Relaxed structures: Rb2HfCl6

Films of Rb2HfCl6 with (111) faces were cut to different thicknesses. Each has the bulk's composition, and bare surfaces. Indices refer to the conventional cell of the ordered crystal (Fm-3m). The in-plane lattice was held at the bulk's, and all atoms relaxed.

Rb2HfCl6 (Fm-3m), relaxed in HSE06:
{"group": "Fm-3m", "cell": {"a": 10.365}, "sites": [["Cl", "24e", 0, 0, 0.2367], ["Hf", "4a", 0, 0, 0], ["Rb", "8c", 0.25, 0.25, 0.25]]}

Rb2HfCl6 (Fm-3m), relaxed in r2SCAN+rVV10:
{"group": "Fm-3m", "cell": {"a": 10.024}, "sites": [["Cl", "24e", 0, 0, 0.2441], ["Hf", "4a", 0, 0, 0], ["Rb", "8c", 0.25, 0.25, 0.25]]}

The (111) surface of Rb2HfCl6 (Fm-3m), 5.8 Å film, relaxed in HSE06:
9
Lattice="7.332 0 0 -3.666 6.3497 0 0 0 15.9151" pbc="T T F"
Cl -1.744 3.226 6.548
Cl 1.744 3.226 6.548
Cl 0 6.247 6.548
Rb 0 0 6.762
Hf 0 4.233 7.958
Rb 3.666 2.117 9.153
Cl 0 2.22 9.367
Cl -1.744 5.24 9.367
Cl 1.744 5.24 9.367

The (111) surface of Rb2HfCl6 (Fm-3m), 5.8 Å film, relaxed in PBEsol:
9
Lattice="7.1406 0 0 -3.5703 6.184 0 0 0 15.9151" pbc="T T F"
Cl -1.732 3.123 6.552
Cl 1.732 3.123 6.552
Cl 0 6.123 6.552
Rb 0 0 6.769
Hf 0 4.123 7.958
Rb 3.57 2.061 9.146
Cl 0 2.123 9.364
Cl -1.732 5.123 9.364
Cl 1.732 5.123 9.364

The (111) surface of Rb2HfCl6 (Fm-3m), 5.8 Å film, relaxed in r2SCAN:
9
Lattice="7.2062 0 0 -3.6031 6.2408 0 0 0 15.9151" pbc="T T F"
Cl -1.741 3.155 6.546
Cl 1.741 3.155 6.546
Cl 0 6.171 6.546
Rb 0 0 6.732
Hf 0 4.161 7.958
Rb 3.603 2.08 9.183
Cl 0 2.15 9.369
Cl -1.741 5.166 9.369
Cl 1.741 5.166 9.369

The (111) surface of Rb2HfCl6 (Fm-3m), 5.8 Å film, relaxed in r2SCAN+rVV10:
9
Lattice="7.0914 0 0 -3.5457 6.1413 0 0 0 15.9151" pbc="T T F"
Cl -1.735 3.092 6.546
Cl 1.735 3.092 6.546
Cl 0 6.098 6.546
Rb 0 0 6.709
Hf 0 4.094 7.958
Rb 3.546 2.047 9.206
Cl 0 2.09 9.37
Cl -1.735 5.096 9.37
Cl 1.735 5.096 9.37

The (111) surface of Rb2HfCl6 (Fm-3m), 11.7 Å film, relaxed in HSE06:
18
Lattice="7.332 0 0 -3.666 6.3497 0 0 0 21.7454" pbc="T T F"
Cl -1.758 3.218 6.471
Cl 1.758 3.218 6.471
Cl 0 6.263 6.471
Rb 0 0 6.72
Hf 0 4.233 7.823
Cl 0 2.245 9.296
Cl -1.722 5.227 9.296
Cl 1.722 5.227 9.296
Rb 3.666 2.117 9.408
Rb 0 4.233 12.338
Cl 1.944 1.123 12.45
Cl 5.388 1.123 12.45
Cl 3.666 4.104 12.45
Hf 3.666 2.117 13.922
Rb 0 0 15.025
Cl 3.666 0.087 15.274
Cl 1.908 3.131 15.274
Cl 5.424 3.131 15.274

The (111) surface of Rb2HfCl6 (Fm-3m), 11.7 Å film, relaxed in PBEsol:
18
Lattice="7.1406 0 0 -3.5703 6.184 0 0 0 21.7454" pbc="T T F"
Cl -1.747 3.114 6.552
Cl 1.747 3.114 6.552
Cl 0 6.14 6.552
Rb 0 0 6.799
Hf 0 4.123 7.902
Cl 0 2.147 9.366
Rb 3.57 2.061 9.437
Cl -1.711 5.111 9.366
Cl 1.711 5.111 9.366
Rb 0 4.123 12.308
Cl 1.859 1.073 12.38
Cl 5.282 1.073 12.38
Cl 3.57 4.037 12.38
Hf 3.57 2.061 13.844
Rb 0 0 14.946
Cl 3.57 0.044 15.193
Cl 1.823 3.07 15.193
Cl 5.318 3.07 15.193

The (111) surface of Rb2HfCl6 (Fm-3m), 11.7 Å film, relaxed in r2SCAN:
18
Lattice="7.2062 0 0 -3.6031 6.2408 0 0 0 21.7454" pbc="T T F"
Cl -1.755 3.147 6.52
Cl 1.755 3.147 6.52
Cl 0 6.187 6.52
Rb 0 0 6.736
Hf 0 4.161 7.88
Cl 0 2.173 9.346
Cl -1.722 5.154 9.346
Cl 1.722 5.154 9.346
Rb 3.603 2.08 9.425
Rb 0 4.161 12.321
Cl 1.882 1.086 12.4
Cl 5.325 1.086 12.4
Cl 3.603 4.068 12.4
Hf 3.603 2.08 13.866
Rb 0 0 15.01
Cl 3.603 0.054 15.226
Cl 1.848 3.093 15.226
Cl 5.358 3.093 15.226

The (111) surface of Rb2HfCl6 (Fm-3m), 11.7 Å film, relaxed in r2SCAN+rVV10:
18
Lattice="7.0914 0 0 -3.5457 6.1413 0 0 0 21.7454" pbc="T T F"
Cl -1.749 3.085 6.56
Cl 1.749 3.085 6.56
Cl 0 6.113 6.56
Rb 0 0 6.753
Hf 0 4.094 7.923
Rb 3.546 2.047 9.448
Cl 0 2.111 9.384
Cl -1.717 5.086 9.384
Cl 1.717 5.086 9.384
Rb 0 4.094 12.298
Cl 1.828 1.056 12.361
Cl 5.263 1.056 12.361
Cl 3.546 4.03 12.361
Hf 3.546 2.047 13.822
Rb 0 0 14.992
Cl 3.546 0.028 15.186
Cl 1.797 3.057 15.186
Cl 5.294 3.057 15.186

The (111) surface of Rb2HfCl6 (Fm-3m), 17.5 Å film, relaxed in HSE06:
27
Lattice="7.332 0 0 -3.666 6.3497 0 0 0 27.5757" pbc="T T F"
Cl -1.757 3.219 6.401
Cl 1.757 3.219 6.401
Cl 0 6.262 6.401
Rb 0 0 6.651
Hf 0 4.233 7.755
Cl 0 2.245 9.225
Cl -1.721 5.227 9.225
Cl 1.721 5.227 9.225
Rb 3.666 2.117 9.321
Rb 0 4.233 12.281
Cl 1.931 1.115 12.371
Cl 5.401 1.115 12.371
Cl 3.666 4.12 12.371
Hf 3.666 2.117 13.788
Cl 3.666 0.113 15.204
Cl 1.931 3.118 15.204
Cl 5.401 3.118 15.204
Rb 0 0 15.294
Rb 3.666 2.117 18.255
Cl 0 1.988 18.35
Cl -1.945 5.356 18.35
Cl 1.945 5.356 18.35
Hf 0 0 19.821
Rb 0 4.233 20.924
Cl 1.757 1.014 21.175
Cl 5.575 1.014 21.175
Cl 3.666 4.321 21.175

The (111) surface of Rb2HfCl6 (Fm-3m), 17.5 Å film, relaxed in PBEsol:
27
Lattice="7.1406 0 0 -3.5703 6.184 0 0 0 27.5757" pbc="T T F"
Cl -1.747 3.114 6.554
Cl 1.747 3.114 6.554
Cl 0 6.14 6.554
Rb 0 0 6.801
Hf 0 4.123 7.904
Cl 0 2.147 9.367
Rb 3.57 2.061 9.43
Cl -1.711 5.111 9.367
Cl 1.711 5.111 9.367
Rb 0 4.123 12.321
Cl 1.844 1.065 12.379
Cl 5.296 1.065 12.379
Cl 3.57 4.055 12.379
Hf 3.57 2.061 13.788
Cl 3.57 0.068 15.197
Cl 1.844 3.058 15.197
Cl 5.296 3.058 15.197
Rb 0 0 15.254
Rb 3.57 2.061 18.145
Cl 0 1.976 18.208
Cl -1.859 5.196 18.208
Cl 1.859 5.196 18.208
Hf 0 0 19.671
Rb 0 4.123 20.775
Cl 1.747 1.009 21.022
Cl 5.393 1.009 21.022
Cl 3.57 4.166 21.022

The (111) surface of Rb2HfCl6 (Fm-3m), 17.5 Å film, relaxed in r2SCAN:
27
Lattice="7.2062 0 0 -3.6031 6.2408 0 0 0 27.5757" pbc="T T F"
Cl -1.754 3.148 6.493
Cl 1.754 3.148 6.493
Cl 0 6.186 6.493
Rb 0 0 6.71
Hf 0 4.161 7.853
Cl 0 2.173 9.319
Cl -1.721 5.154 9.319
Cl 1.721 5.154 9.319
Rb 3.603 2.08 9.389
Rb 0 4.161 12.309
Cl 1.869 1.079 12.372
Cl 5.338 1.079 12.372
Cl 3.603 4.083 12.372
Hf 3.603 2.08 13.788
Cl 3.603 0.077 15.204
Cl 1.869 3.082 15.204
Cl 5.338 3.082 15.204
Rb 0 0 15.267
Rb 3.603 2.08 18.186
Cl 0 1.988 18.257
Cl -1.882 5.247 18.257
Cl 1.882 5.247 18.257
Hf 0 0 19.722
Rb 0 4.161 20.866
Cl 1.754 1.013 21.083
Cl 5.452 1.013 21.083
Cl 3.603 4.215 21.083

The (111) surface of Rb2HfCl6 (Fm-3m), 17.5 Å film, relaxed in r2SCAN+rVV10:
27
Lattice="7.0914 0 0 -3.5457 6.1413 0 0 0 27.5757" pbc="T T F"
Cl -1.749 3.084 6.578
Cl 1.749 3.084 6.578
Cl 0 6.114 6.578
Rb 0 0 6.772
Hf 0 4.094 7.942
Cl 0 2.111 9.403
Cl -1.717 5.086 9.403
Cl 1.717 5.086 9.403
Rb 3.546 2.047 9.458
Rb 0 4.094 12.331
Cl 1.815 1.048 12.376
Cl 5.277 1.048 12.376
Cl 3.546 4.046 12.376
Hf 3.546 2.047 13.788
Rb 0 0 15.245
Cl 3.546 0.048 15.2
Cl 1.815 3.047 15.2
Cl 5.277 3.047 15.2
Rb 3.546 2.047 18.118
Cl 0 1.983 18.173
Cl -1.829 5.15 18.173
Cl 1.829 5.15 18.173
Hf 0 0 19.634
Rb 0 4.094 20.803
Cl 1.749 1.01 20.997
Cl 5.342 1.01 20.997
Cl 3.546 4.122 20.997
